Relaxed structures: CaZrO3

The amount of Nb in CaZrO3 was varied, by putting it in place of one Zr atom in cells of 40 and 20 atoms. In each cell the atoms and the lattice relaxed.

Nb substituting for Zr in CaZrO3 (Pm-3m), 12.5% Nb, spin-polarized, relaxed in r2SCAN (VASP):
{"group": "Pm-3m", "cell": {"a": 8.2}, "sites": [["Ca", "8g", 0.25, 0.25, 0.25], ["Nb", "1a", 0, 0, 0], ["O", "6e", 0, 0, 0.2445], ["O", "6f", 0.2499, 0.5, 0.5], ["O", "12h", 0, 0.2496, 0.5], ["Zr", "1b", 0.5, 0.5, 0.5], ["Zr", "3c", 0, 0.5, 0.5], ["Zr", "3d", 0, 0, 0.5]]}

Nb substituting for Zr in CaZrO3 (Pm-3m), 12.5% Nb, spin-polarized, relaxed in PBE (VASP):
{"group": "Pm-3m", "cell": {"a": 8.247}, "sites": [["Ca", "8g", 0.2501, 0.2501, 0.2501], ["Nb", "1a", 0, 0, 0], ["O", "6e", 0, 0, 0.2444], ["O", "6f", 0.25, 0.5, 0.5], ["O", "12h", 0, 0.2496, 0.5], ["Zr", "1b", 0.5, 0.5, 0.5], ["Zr", "3c", 0, 0.5, 0.5], ["Zr", "3d", 0, 0, 0.5]]}

Nb substituting for Zr in CaZrO3 (Pm-3m), 25% Nb, spin-polarized, relaxed in r2SCAN (VASP):
{"group": "Im-3m", "cell": {"a": 8.172}, "sites": [["Ca", "8c", 0.25, 0.25, 0.25], ["Nb", "2a", 0, 0, 0], ["O", "12d", 0, 0.25, 0.5], ["O", "12e", 0, 0, 0.2449], ["Zr", "6b", 0, 0, 0.5]]}

Nb substituting for Zr in CaZrO3 (Pm-3m), 25% Nb, spin-polarized, relaxed in PBE (VASP):
{"group": "Im-3m", "cell": {"a": 8.217}, "sites": [["Ca", "8c", 0.25, 0.25, 0.25], ["Nb", "2a", 0, 0, 0], ["O", "12d", 0, 0.25, 0.5], ["O", "12e", 0, 0, 0.2444], ["Zr", "6b", 0, 0, 0.5]]}
